Relaxed structures: W3ReS8

Biaxial strain was applied to W3ReS8 in the (0001) plane. Positive strain is tensile. The atoms and the rest of the lattice relaxed, so that the only stress is the imposed one.

W3ReS8 (P-6m2), unstable to distortion according to a learned potential, relaxed in r2SCAN+D3(BJ) (VASP):
{"group": "P-6m2", "cell": {"a": 3.179, "c": 24.583}, "sites": [["Re", "1f", "2/3", "1/3", 0.5], ["S", "2h", "1/3", "2/3", 0.0634], ["S", "2h", "1/3", "2/3", 0.4383], ["S", "2i", "2/3", "1/3", 0.1883], ["S", "2i", "2/3", "1/3", 0.3151], ["W", "1e", "2/3", "1/3", 0], ["W", "2h", "1/3", "2/3", 0.2517]]}

W3ReS8 (P-6m2), unstable to distortion according to a learned potential, relaxed in rev-vdW-DF2 (VASP):
{"group": "P-6m2", "cell": {"a": 3.171, "c": 24.633}, "sites": [["Re", "1f", "2/3", "1/3", 0.5], ["S", "2h", "1/3", "2/3", 0.064], ["S", "2h", "1/3", "2/3", 0.4367], ["S", "2i", "2/3", "1/3", 0.1875], ["S", "2i", "2/3", "1/3", 0.3157], ["W", "1e", "2/3", "1/3", 0], ["W", "2h", "1/3", "2/3", 0.2516]]}

W3ReS8 (P-6m2), +1.5% biaxial strain in the (0001) plane, relaxed in r2SCAN+D3(BJ) (VASP):
{"group": "P-6m2", "cell": {"a": 3.227, "c": 24.433}, "sites": [["Re", "1f", "2/3", "1/3", 0.5], ["S", "2h", "1/3", "2/3", 0.0631], ["S", "2h", "1/3", "2/3", 0.4394], ["S", "2i", "2/3", "1/3", 0.1888], ["S", "2i", "2/3", "1/3", 0.3151], ["W", "1e", "2/3", "1/3", 0], ["W", "2h", "1/3", "2/3", 0.2519]]}

W3ReS8 (P-6m2), +1.5% biaxial strain in the (0001) plane, relaxed in rev-vdW-DF2 (VASP):
{"group": "P-6m2", "cell": {"a": 3.218, "c": 24.442}, "sites": [["Re", "1f", "2/3", "1/3", 0.5], ["S", "2h", "1/3", "2/3", 0.0639], ["S", "2h", "1/3", "2/3", 0.438], ["S", "2i", "2/3", "1/3", 0.1882], ["S", "2i", "2/3", "1/3", 0.316], ["W", "1e", "2/3", "1/3", 0], ["W", "2h", "1/3", "2/3", 0.252]]}

W3ReS8 (P-6m2), +1.5% biaxial strain in the (0001) plane, other dimensions held, relaxed in r2SCAN+D3(BJ) (VASP):
{"group": "P-6m2", "cell": {"a": 3.227, "c": 24.589}, "sites": [["Re", "1f", "2/3", "1/3", 0.5], ["S", "2h", "1/3", "2/3", 0.0627], ["S", "2h", "1/3", "2/3", 0.4398], ["S", "2i", "2/3", "1/3", 0.1893], ["S", "2i", "2/3", "1/3", 0.3148], ["W", "1e", "2/3", "1/3", 0], ["W", "2h", "1/3", "2/3", 0.252]]}

W3ReS8 (P-6m2), +1.5% biaxial strain in the (0001) plane, other dimensions held, relaxed in rev-vdW-DF2 (VASP):
{"group": "P-6m2", "cell": {"a": 3.218, "c": 24.634}, "sites": [["Re", "1f", "2/3", "1/3", 0.5], ["S", "2h", "1/3", "2/3", 0.0634], ["S", "2h", "1/3", "2/3", 0.4384], ["S", "2i", "2/3", "1/3", 0.1887], ["S", "2i", "2/3", "1/3", 0.3156], ["W", "1e", "2/3", "1/3", 0], ["W", "2h", "1/3", "2/3", 0.2521]]}
